TiW2Sb (P42/mmc)

This crystal was derived from TiV2Sb (P42/mmc) by replacing V by W.

Method
Our DFT code relaxed the cell in r2SCAN, with our DFT code's soft PAW datasets, plane waves to 500 eV, Gaussian smearing of 0.1 eV. A copy was also relaxed with the hybrid HSE06 (our DFT code).

Computing times, on virtual CPUs of a shared AMD EPYC server
Method | k-points | One run
r2SCAN (our DFT code) | 8×8×8 | 72 s on 1 CPU
r2SCAN+D3(BJ) (our DFT code) | 8×8×8 | 54 s on 1 CPU
HSE06 (our DFT code) | 7×7×7 | 48 s on 8 CPUs
One run is the wall time to compute the 8-atom cell from scratch, at fixed geometry with those k-points, plus any analysis of its bands, orbitals and charges, which differs between methods.

The resistivity is only the part that phonons cause in a perfect, ordered crystal, by the Boltzmann equation with harmonic phonons and no thermal expansion. In tests, half of 74 compounds measured 1.1 to 2 times r2SCAN's value, or 1.2 to 2.1 times PBEsol's, in part from their defects. A quarter measured more, carbides often several times as much, and a few about a third less than was computed. Spin-orbit coupling is left out, and can matter with W: in tests with Ta, W, Re, Ir and Pt, leaving it out put the resistivity 4 to 36% low. The mean over directions is the inverse of the mean conductivity, and is near a polycrystal's value. HSE06 tends to make a metal's bands too wide and its moments too large, so a GGA is often nearer to measurement.

Structure
The crystal is tetragonal (P42/mmc). Its primitive cell in POSCAR format:
TiW2Sb
1.0
5.1444 0 0
0 5.1444 0
0 0 5.04
Ti W Sb
2 4 2
Direct
0 0 0.25
0 0 0.75
0.2516 0.5 0.5
0.7484 0.5 0.5
0.5 0.2516 0
0.5 0.7484 0
0 0.5 0
0.5 0 0.5

Stability
At 0 K, r2SCAN finds no imaginary vibration in a supercell of 64 atoms. In r2SCAN it is unstable against its elements.

Properties
Formation energy (eV/atom): r2SCAN gives 0.037, HSE06 gives 0.020
Volume per atom (Å³): r2SCAN gives 16.67, HSE06 gives 16.51
Resistivity from phonons at 300 K (mean over directions), in μΩ cm: r2SCAN gives 30.3

It has no band gap in r2SCAN, and the states at the Fermi level are mainly W d and Ti d. It has none in HSE06 either. The machine-learned potential SevenNet-0 disagrees on the formation energy, giving −0.123 eV/atom. Local-orbital rev-vdW-DF2 in the program CP2K disagrees on the formation energy, giving 0.175 eV/atom.